Orthorhombic MgCr2Ni4Ge6 from first principles

The starting structure is that of MgNi6Si6 (Cmmm), with the Ni on one of its sites replaced by Cr, and Si replaced by Ge.

VASP relaxed the atoms and the lattice in PBE, with PBE PAW potentials (Mg, Cr_pv, Ni_pv, Ge_d), a 520 eV cutoff, Gaussian smearing of 0.1 eV and 5×4×3 k-points along the computed cell's own vectors. The spins are collinear and spin–orbit coupling is left out, so no moment has an orbital part. An atom's moment is the part within a sphere round it, so the atoms' moments needn't add up to the cell's. In a test, such moments on V to Ni lay typically 0.2 to 0.4 μB from measured ordered moments. In a test, a search of spin orders like the one below ended with antiparallel spins for three in four known antiferromagnets, and with parallel ones for seven in eight ferromagnets.

Computing times, on virtual CPUs of a shared server
Method | k-points | Work | Runs | Total CPU time
PBE (VASP) | 5×4×3 | 1 cell of 26 atoms, relaxed | 10 | 14 h
A total includes any relaxation, mostly from another method's geometry, and further runs for band edges, spin states, other properties or references, whose cells and meshes can differ.

The PBE formation energy is against the pure elements, each relaxed by the same method, and has no fitted corrections. In a test on known compounds, such values lay typically 0.05 eV per atom from measured enthalpies, and over 0.18 in one case of ten. It doesn't show whether the crystal is stable against other compounds.

The crystal is orthorhombic (Cmmm). Its 26-atom cell in fractional coordinates:
a, b, c = 5.004, 7.845, 9.339 Å; α, β, γ = 90°, 90°, 90°
Mg 0.5 0 0
Mg 0 0 0.5
Cr 0 0.7576 0
Cr 0 0.2424 0
Cr 0.5 0.7576 0.5
Cr 0.5 0.2424 0.5
Ni 0.25 0.7462 0.75
Ni 0.25 0.7462 0.25
Ni 0.25 0.2538 0.75
Ni 0.25 0.2538 0.25
Ni 0.75 0.7462 0.25
Ni 0.75 0.7462 0.75
Ni 0.75 0.2538 0.25
Ni 0.75 0.2538 0.75
Ge 0.5 0.6631 0
Ge 0.5 0.3369 0
Ge 0.5 0 0.6734
Ge 0.5 0 0.3266
Ge 0.5 0.5 0.6625
Ge 0.5 0.5 0.3375
Ge 0 0.6631 0.5
Ge 0 0.3369 0.5
Ge 0 0 0.1734
Ge 0 0 0.8266
Ge 0 0.5 0.1625
Ge 0 0.5 0.8375

Spin moments in μB, in the same order of atoms:
PBE: −0.01 0.01 1.87 1.87 −1.87 −1.87 0.00 0.00 0.00 0.00 0.00 0.00 0.00 0.00 −0.04 −0.04 0.05 0.05 0.03 0.03 0.04 0.04 −0.05 −0.05 −0.03 −0.03

Property | Method and value
Net spin moment of the 26-atom cell | PBE gives 0.00 μB
Formation energy | PBE gives −0.166 eV/atom
Volume | PBE gives 14.10 Å³ per atom

In PBE the state given has antiparallel spins that cancel, and no gap or one of under 0.1 eV. Its spins started with sizes of 3 μB on Cr. The cell was doubled to hold this order. The crystal was first relaxed from a start with parallel spins, and two other patterns of signs were then tried at that geometry. The lower lay 23 meV per atom of Cr below the first state, so it was relaxed in its turn and is the one given. The first had parallel spins, with a net moment of 6.74 μB for this cell. An order that wasn't tried may lie lower. The relaxation kept the symmetry of the atoms and their starting spins. Any distortions of under 0.02 Å were then averaged out.